Relaxed structures: TiFeSb

In TiFeSb, one Ti atom in 8 was replaced by Mn, Zr or Nb. All runs used one cell of 24 atoms, in which the atoms and the lattice relaxed.

TiFeSb (F-43m), spin-polarized, relaxed in PBE (Quantum ESPRESSO):
{"group": "F-43m", "cell": {"a": 5.97}, "sites": [["Fe", "4c", 0.25, 0.25, 0.25], ["Sb", "4b", 0, 0, 0.5], ["Ti", "4a", 0, 0, 0]]}

Zr substituting for Ti in TiFeSb (F-43m), 1 in 8, spin-polarized, relaxed in PBE (Quantum ESPRESSO):
{"group": "F-43m", "cell": {"a": 11.996}, "sites": [["Fe", "16e", 0.1253, 0.1253, 0.3747], ["Fe", "16e", 0.1273, 0.1273, 0.8727], ["Sb", "4c", 0.25, 0.25, 0.25], ["Sb", "4d", 0.25, 0.25, 0.75], ["Sb", "24f", 0, 0, 0.2525], ["Ti", "4b", 0, 0, 0.5], ["Ti", "24g", 0.0001, 0.25, 0.75], ["Zr", "4a", 0, 0, 0]]}

Nb substituting for Ti in TiFeSb (F-43m), 1 in 8, spin-polarized, relaxed in PBE (Quantum ESPRESSO):
{"group": "F-43m", "cell": {"a": 11.931}, "sites": [["Fe", "16e", 0.1242, 0.1242, 0.8758], ["Fe", "16e", 0.1249, 0.1249, 0.3751], ["Nb", "4a", 0, 0, 0], ["Sb", "4c", 0.25, 0.25, 0.25], ["Sb", "4d", 0.25, 0.25, 0.75], ["Sb", "24f", 0, 0, 0.2513], ["Ti", "4b", 0, 0, 0.5], ["Ti", "24g", 0.0012, 0.25, 0.75]]}
